Relaxed structures: WMoGe2Si2

In WMoGe2Si2, a fraction x of the W atoms was replaced by Nb. Every composition used one cell of 12 atoms with 2 of these sites, and the atoms and the lattice relaxed.

WMoGe2Si2 (P1), relaxed in PBE (GPAW):
12
Lattice="4.3617 1.6415 0.0223 0.0003 6.5653 -0.0009 1.8612 -1.6421 6.0924" pbc="T T T"
Si 2.527 3.283 1.041
Si 2.527 6.565 1.041
Ge 4.97 3.283 2.054
Ge 4.97 6.565 2.054
Mo 3.085 1.641 3.045
Mo 3.085 4.924 3.045
Si 1.282 0 4.078
Si 1.282 3.282 4.078
Ge 3.721 -0.001 5.077
Ge 3.721 3.282 5.077
W 6.195 -0.001 6.104
W 6.195 3.282 6.104

NbMoGe2Si2 (P1), relaxed in PBE (GPAW):
12
Lattice="4.4435 1.652 0.0416 -0.0006 6.6093 0.0006 1.9225 -1.652 6.1703" pbc="T T T"
Si 2.559 3.305 1.098
Si 2.559 6.61 1.098
Ge 5.065 3.304 2.113
Ge 5.065 6.609 2.113
Mo 3.151 1.652 3.095
Mo 3.151 4.957 3.095
Si 1.331 0.001 4.097
Si 1.331 3.305 4.098
Ge 3.829 -0.001 5.136
Ge 3.829 3.304 5.137
Nb 6.344 0 6.203
Nb 6.344 3.305 6.203
